Relaxed structures: Sr2CaSnTe4

One point defect at a time was put into Sr2CaSnTe4: Ca vacancy; Sr vacancy (site 1 of 2); Sr vacancy (site 2 of 2). The perfect cell has 32 atoms. Its lattice was held, and the atoms relaxed.

Sr2CaSnTe4 (P2/m), relaxed in vdW-DF2 (VASP):
{"group": "P2/m", "cell": {"a": 8.235, "b": 4.759, "c": 8.263, "beta": 109.46}, "sites": [["Ca", "1e", 0.5, 0.5, 0], ["Sn", "1g", 0.5, 0, 0.5], ["Sr", "1a", 0, 0, 0], ["Sr", "1f", 0, 0.5, 0.5], ["Te", "2m", 0.2601, 0, 0.7573], ["Te", "2n", 0.2575, 0.5, 0.248]]}

Sr2CaSnTe4 (P2/m), relaxed in r2SCAN+rVV10 (our DFT code):
{"group": "P2/m", "cell": {"a": 7.984, "b": 4.603, "c": 8.0, "beta": 109.39}, "sites": [["Ca", "1e", 0.5, 0.5, 0], ["Sn", "1g", 0.5, 0, 0.5], ["Sr", "1a", 0, 0, 0], ["Sr", "1f", 0, 0.5, 0.5], ["Te", "2m", 0.2626, 0, 0.7548], ["Te", "2n", 0.2621, 0.5, 0.2529]]}

A neutral Ca vacancy in Sr2CaSnTe4 (P2/m), 32-atom cell, relaxed in r2SCAN (our DFT code):
{"group": "C2/m", "cell": {"a": 16.061, "b": 18.525, "c": 9.29, "beta": 125.22}, "sites": [["Ca", "2b", 0, 0.5, 0], ["Ca", "4g", 0, 0.2496, 0], ["Sn", "8j", 0.2394, 0.1234, 0.4795], ["Sr", "2c", 0, 0, 0.5], ["Sr", "2d", 0, 0.5, 0.5], ["Sr", "4h", 0, 0.2538, 0.5], ["Sr", "8j", 0.2457, 0.123, 0.9968], ["Te", "4i", 0.2462, 0.5, 0.2588], ["Te", "4i", 0.2483, 0, 0.2633], ["Te", "8j", 0.0029, 0.3764, 0.2421], ["Te", "8j", 0.0089, 0.1289, 0.2561], ["Te", "8j", 0.2437, 0.2486, 0.2507]]}

A neutral Ca vacancy in Sr2CaSnTe4 (P2/m), 32-atom cell, relaxed in PBEsol (our DFT code):
{"group": "C2/m", "cell": {"a": 15.836, "b": 18.251, "c": 9.163, "beta": 125.23}, "sites": [["Ca", "2b", 0, 0.5, 0], ["Ca", "4g", 0, 0.2487, 0], ["Sn", "8j", 0.2429, 0.124, 0.4859], ["Sr", "2c", 0, 0, 0.5], ["Sr", "2d", 0, 0.5, 0.5], ["Sr", "4h", 0, 0.2523, 0.5], ["Sr", "8j", 0.2462, 0.123, 0.9982], ["Te", "4i", 0.2453, 0.5, 0.2579], ["Te", "4i", 0.2484, 0, 0.2624], ["Te", "8j", 0.0047, 0.3759, 0.2439], ["Te", "8j", 0.008, 0.1276, 0.2534], ["Te", "8j", 0.2438, 0.2497, 0.2512]]}

A neutral Ca vacancy in Sr2CaSnTe4 (P2/m), 32-atom cell, relaxed in vdW-DF2 (VASP):
{"group": "C2/m", "cell": {"a": 16.47, "b": 19.037, "c": 9.527, "beta": 125.13}, "sites": [["Ca", "2b", 0, 0.5, 0], ["Ca", "4g", 0, 0.2497, 0], ["Sn", "8j", 0.2383, 0.1231, 0.4785], ["Sr", "2c", 0, 0, 0.5], ["Sr", "2d", 0, 0.5, 0.5], ["Sr", "4h", 0, 0.2541, 0.5], ["Sr", "8j", 0.2463, 0.1236, 0.9965], ["Te", "4i", 0.246, 0.5, 0.2511], ["Te", "4i", 0.2498, 0, 0.2555], ["Te", "8j", 0.0008, 0.3764, 0.7613], ["Te", "8j", 0.0038, 0.1293, 0.251], ["Te", "8j", 0.2437, 0.2489, 0.2448]]}

A neutral Ca vacancy in Sr2CaSnTe4 (P2/m), 32-atom cell, relaxed in r2SCAN+rVV10 (our DFT code):
{"group": "C2/m", "cell": {"a": 15.969, "b": 18.411, "c": 9.238, "beta": 125.23}, "sites": [["Ca", "2b", 0, 0.5, 0], ["Ca", "4g", 0, 0.2492, 0], ["Sn", "8j", 0.2406, 0.1235, 0.4816], ["Sr", "2c", 0, 0, 0.5], ["Sr", "2d", 0, 0.5, 0.5], ["Sr", "4h", 0, 0.2528, 0.5], ["Sr", "8j", 0.2458, 0.1229, 0.9975], ["Te", "4i", 0.2457, 0.5, 0.2585], ["Te", "4i", 0.2477, 0, 0.2625], ["Te", "8j", 0.0037, 0.3761, 0.2432], ["Te", "8j", 0.0086, 0.1279, 0.2543], ["Te", "8j", 0.2439, 0.2492, 0.2512]]}

A neutral Sr vacancy (site 1 of 2) in Sr2CaSnTe4 (P2/m), 32-atom cell, spin-polarized, relaxed in r2SCAN (our DFT code):
{"group": "C2/m", "cell": {"a": 16.061, "b": 18.525, "c": 9.29, "beta": 125.22}, "sites": [["Ca", "8j", 0.2497, 0.1253, 0.998], ["Sn", "2c", 0, 0, 0.5], ["Sn", "2d", 0, 0.5, 0.5], ["Sn", "4h", 0, 0.2378, 0.5], ["Sr", "2b", 0, 0.5, 0], ["Sr", "4g", 0, 0.2503, 0], ["Sr", "8j", 0.2473, 0.1246, 0.4968], ["Te", "4i", 0.2255, 0.5, 0.7354], ["Te", "4i", 0.2451, 0, 0.7533], ["Te", "8j", 0.0036, 0.3796, 0.741], ["Te", "8j", 0.0059, 0.1263, 0.7466], ["Te", "8j", 0.2467, 0.2492, 0.7548]]}

A neutral Sr vacancy (site 1 of 2) in Sr2CaSnTe4 (P2/m), 32-atom cell, spin-polarized, relaxed in PBEsol (our DFT code):
{"group": "C2/m", "cell": {"a": 15.836, "b": 18.251, "c": 9.163, "beta": 125.23}, "sites": [["Ca", "8j", 0.2496, 0.1247, 0.9996], ["Sn", "2c", 0, 0, 0.5], ["Sn", "2d", 0, 0.5, 0.5], ["Sn", "4h", 0, 0.2411, 0.5], ["Sr", "2b", 0, 0.5, 0], ["Sr", "4g", 0, 0.2497, 0], ["Sr", "8j", 0.2481, 0.1241, 0.4964], ["Te", "4i", 0.2339, 0.5, 0.744], ["Te", "4i", 0.2453, 0, 0.754], ["Te", "8j", 0.0042, 0.3765, 0.7429], ["Te", "8j", 0.0054, 0.1274, 0.7435], ["Te", "8j", 0.2446, 0.2493, 0.753]]}

A neutral Sr vacancy (site 1 of 2) in Sr2CaSnTe4 (P2/m), 32-atom cell, spin-polarized, relaxed in vdW-DF2 (VASP):
{"group": "C2/m", "cell": {"a": 16.47, "b": 19.037, "c": 9.527, "beta": 125.13}, "sites": [["Ca", "8j", 0.2499, 0.3755, 0.9998], ["Sn", "2c", 0, 0, 0.5], ["Sn", "2d", 0, 0.5, 0.5], ["Sn", "4h", 0, 0.2381, 0.5], ["Sr", "2b", 0, 0.5, 0], ["Sr", "4g", 0, 0.249, 0], ["Sr", "8j", 0.2487, 0.124, 0.4963], ["Te", "4i", 0.2403, 0.5, 0.751], ["Te", "4i", 0.2479, 0, 0.7558], ["Te", "8j", 0.0044, 0.3757, 0.751], ["Te", "8j", 0.0055, 0.1264, 0.7491], ["Te", "8j", 0.2477, 0.2493, 0.7559]]}

A neutral Sr vacancy (site 2 of 2) in Sr2CaSnTe4 (P2/m), 32-atom cell, relaxed in r2SCAN (our DFT code):
{"group": "C2/m", "cell": {"a": 16.061, "b": 18.525, "c": 9.29, "beta": 125.22}, "sites": [["Ca", "2a", 0, 0, 0], ["Ca", "2b", 0, 0.5, 0], ["Ca", "4g", 0, 0.249, 0], ["Sn", "8j", 0.2411, 0.3775, 0.4987], ["Sr", "2c", 0, 0, 0.5], ["Sr", "4h", 0, 0.2519, 0.5], ["Sr", "8j", 0.2447, 0.3762, 0.9918], ["Te", "4i", 0.2402, 0, 0.2532], ["Te", "4i", 0.2442, 0.5, 0.2528], ["Te", "8j", 0.0032, 0.1245, 0.2458], ["Te", "8j", 0.0092, 0.3733, 0.2468], ["Te", "8j", 0.2456, 0.2491, 0.2551]]}

A neutral Sr vacancy (site 2 of 2) in Sr2CaSnTe4 (P2/m), 32-atom cell, relaxed in PBEsol (our DFT code):
{"group": "C2/m", "cell": {"a": 15.836, "b": 18.251, "c": 9.163, "beta": 125.23}, "sites": [["Ca", "2a", 0, 0, 0], ["Ca", "2b", 0, 0.5, 0], ["Ca", "4g", 0, 0.25, 0], ["Sn", "8j", 0.2435, 0.377, 0.4994], ["Sr", "2c", 0, 0, 0.5], ["Sr", "4h", 0, 0.2526, 0.5], ["Sr", "8j", 0.2454, 0.376, 0.9923], ["Te", "4i", 0.2395, 0, 0.2513], ["Te", "4i", 0.2449, 0.5, 0.2542], ["Te", "8j", 0.005, 0.1248, 0.2473], ["Te", "8j", 0.0081, 0.3742, 0.2463], ["Te", "8j", 0.2453, 0.2501, 0.2555]]}

A neutral Sr vacancy (site 2 of 2) in Sr2CaSnTe4 (P2/m), 32-atom cell, relaxed in vdW-DF2 (VASP):
{"group": "C2/m", "cell": {"a": 16.47, "b": 19.037, "c": 9.527, "beta": 125.13}, "sites": [["Ca", "2a", 0, 0, 0], ["Ca", "2b", 0, 0.5, 0], ["Ca", "4g", 0, 0.248, 0], ["Sn", "8j", 0.2402, 0.3774, 0.4983], ["Sr", "2c", 0, 0, 0.5], ["Sr", "4h", 0, 0.2521, 0.5], ["Sr", "8j", 0.2454, 0.3761, 0.9934], ["Te", "4i", 0.2389, 0, 0.2437], ["Te", "4i", 0.2441, 0.5, 0.2468], ["Te", "8j", 0.0003, 0.1244, 0.7578], ["Te", "8j", 0.0045, 0.3729, 0.2405], ["Te", "8j", 0.2453, 0.2494, 0.2477]]}

A neutral Sr vacancy (site 2 of 2) in Sr2CaSnTe4 (P2/m), 32-atom cell, relaxed in r2SCAN+rVV10 (our DFT code):
{"group": "C2/m", "cell": {"a": 15.969, "b": 18.411, "c": 9.238, "beta": 125.23}, "sites": [["Ca", "2a", 0, 0, 0], ["Ca", "2b", 0, 0.5, 0], ["Ca", "4g", 0, 0.25, 0], ["Sn", "8j", 0.2419, 0.3775, 0.4991], ["Sr", "2c", 0, 0, 0.5], ["Sr", "4h", 0, 0.2522, 0.5], ["Sr", "8j", 0.2449, 0.3761, 0.9919], ["Te", "4i", 0.2408, 0, 0.2531], ["Te", "4i", 0.2446, 0.5, 0.2533], ["Te", "8j", 0.0039, 0.1247, 0.2462], ["Te", "8j", 0.0089, 0.3742, 0.248], ["Te", "8j", 0.2453, 0.2496, 0.2553]]}
